BeZnPb2Sb3P (P1)

This crystal was modelled from BeZnSi2P4 (I-4) by replacing 75% of the P by Sb in an ordered pattern, then replacing Si by Pb.

We optimised the atoms and lattice with plane-wave r2SCAN in our DFT code. We then ran the hybrid HSE06 (our DFT code) on the result. For comparison we relaxed it with PBEsol (our DFT code) and the machine-learned potential PET-OMat-S.

Computing times, on virtual CPUs of a shared AMD EPYC server
Method | k-points | One run
r2SCAN (our DFT code) | 8×8×10 | 2.8 min on 4 CPUs
r2SCAN (VASP) | 8×8×10 | not given
PBEsol (our DFT code) | 8×8×10 | 3.4 min on 2 CPUs
r2SCAN+SOC (our DFT code) | 8×8×10 | 4.3 min on 8 CPUs
HISS (our DFT code) | 4×4×5 | 2.3 min on 2 CPUs
HSE06 (our DFT code) | 8×8×10 | 2.8 min on 16 CPUs
PET-OMat-S | n/a | under 1 s on 1 CPU
One run is the wall time to compute the 8-atom cell from scratch, at fixed geometry with those k-points, plus any analysis of its bands, orbitals and charges, which differs between methods.

The formation energy's elemental references include orthorhombic P. HSE06 tends to make a metal's bands too wide and its moments too large, so a GGA is often nearer to measurement. The density of states is a broadened average over interpolated bands, and can be 20% or more from the value at the Fermi level itself.

The crystal is triclinic, P1 (No. 1), with a = 6.107 Å, b = 6.112 Å, c = 7.486 Å, α = 113.7°, β = 113.7°, γ = 90.3°. Its sites are Be (0.015, 0.011, 0.976); Pb (0.485, 0.480, 0.998), (0.764, 0.231, 0.506); Sb (0.643, 0.676, 0.758), (0.933, 0.356, 0.242), (0.307, 0.881, 0.237); P (0.118, 0.087, 0.760); Zn (0.235, 0.779, 0.523).

At 0 K, PET-OMat-S finds no imaginary vibration in a supercell of 64 atoms.

Property | r2SCAN | HSE06 | PBEsol | PET-OMat-S
Formation energy (eV/atom) | 0.002 | n/a | 0.105 | 0.067
Volume per atom (Å³) | 28.70 | n/a | 28.08 | 29.42
Bulk modulus (GPa) | n/a | n/a | n/a | 44
Density of states at E_F (states/eV per atom) | 0.10 | 0.04 | 0.15 | n/a

It has no band gap in r2SCAN. It has none in HSE06 either.